Relaxed structures: Zn5S4Te

Films of Zn5S4Te with (100) faces were cut to different thicknesses. Each has the bulk's composition, and bare surfaces. Indices refer to the conventional cell of the ordered crystal (I-4m2). On the cubic axes of the simpler crystal in which S and Te aren't told apart, (100) is of the type {110}. The in-plane lattice was held at the bulk's, and all atoms relaxed.

The (100) surface of Zn5S4Te (I-4m2), 3.9 Å film, relaxed in PBEsol (VASP) (doubtful: the cells may differ in a second way, such as a distortion that only some of them made, so their differences needn't come from the stated change):
20
Lattice="3.9045 0 0 0 27.3166 0 0 0 14.9518" pbc="T T F"
Te 0 20.025 4.429
Zn 1.952 19.126 5.773
S 0 26.023 5.97
Zn 0 21.961 6.102
Zn 1.952 24.928 6.358
S 0 14.657 6.468
S 1.952 22.772 6.949
Zn 0 16.777 7.19
S 0 4.215 7.335
Zn 1.952 13.903 7.358
Zn 0 0.245 7.594
S 1.952 17.873 7.617
Zn 1.952 3.118 7.762
S 0 9.114 8.003
S 1.952 0.999 8.484
Zn 0 11.269 8.594
Zn 1.952 8.303 8.85
S 1.952 12.365 8.982
Zn 0 5.467 9.178
Te 1.952 6.366 10.523
